Relaxed structures: YbPd2Pb2

Hydrostatic pressure was applied to YbPd2Pb2. The atoms and the lattice relaxed at each pressure.

YbPd2Pb2 (I4/mmm), unstable to distortion according to a learned potential, relaxed in r2SCAN (VASP):
{"group": "I4/mmm", "cell": {"a": 4.957, "c": 10.085}, "sites": [["Pb", "4e", 0, 0, 0.3551], ["Pd", "4d", 0, 0.5, 0.25], ["Yb", "2a", 0, 0, 0]]}

YbPd2Pb2 (I4/mmm), at 1.5 GPa, relaxed in PBEsol (VASP):
{"group": "I4/mmm", "cell": {"a": 4.888, "c": 9.94}, "sites": [["Pb", "4e", 0, 0, 0.3556], ["Pd", "4d", 0, 0.5, 0.25], ["Yb", "2a", 0, 0, 0]]}

YbPd2Pb2 (I4/mmm), at 1.5 GPa, relaxed in r2SCAN (VASP):
{"group": "I4/mmm", "cell": {"a": 4.927, "c": 10.0}, "sites": [["Pb", "4e", 0, 0, 0.3557], ["Pd", "4d", 0, 0.5, 0.25], ["Yb", "2a", 0, 0, 0]]}

YbPd2Pb2 (I4/mmm), at 3 GPa, relaxed in PBEsol (VASP):
{"group": "I4/mmm", "cell": {"a": 4.861, "c": 9.866}, "sites": [["Pb", "4e", 0, 0, 0.3562], ["Pd", "4d", 0, 0.5, 0.25], ["Yb", "2a", 0, 0, 0]]}

YbPd2Pb2 (I4/mmm), at 3 GPa, relaxed in r2SCAN (VASP):
{"group": "I4/mmm", "cell": {"a": 4.896, "c": 9.94}, "sites": [["Pb", "4e", 0, 0, 0.3561], ["Pd", "4d", 0, 0.5, 0.25], ["Yb", "2a", 0, 0, 0]]}

YbPd2Pb2 (I4/mmm), at 4.5 GPa, relaxed in PBEsol (VASP):
{"group": "I4/mmm", "cell": {"a": 4.835, "c": 9.805}, "sites": [["Pb", "4e", 0, 0, 0.3566], ["Pd", "4d", 0, 0.5, 0.25], ["Yb", "2a", 0, 0, 0]]}

YbPd2Pb2 (I4/mmm), at 4.5 GPa, relaxed in r2SCAN (VASP):
{"group": "I4/mmm", "cell": {"a": 4.87, "c": 9.879}, "sites": [["Pb", "4e", 0, 0, 0.3565], ["Pd", "4d", 0, 0.5, 0.25], ["Yb", "2a", 0, 0, 0]]}
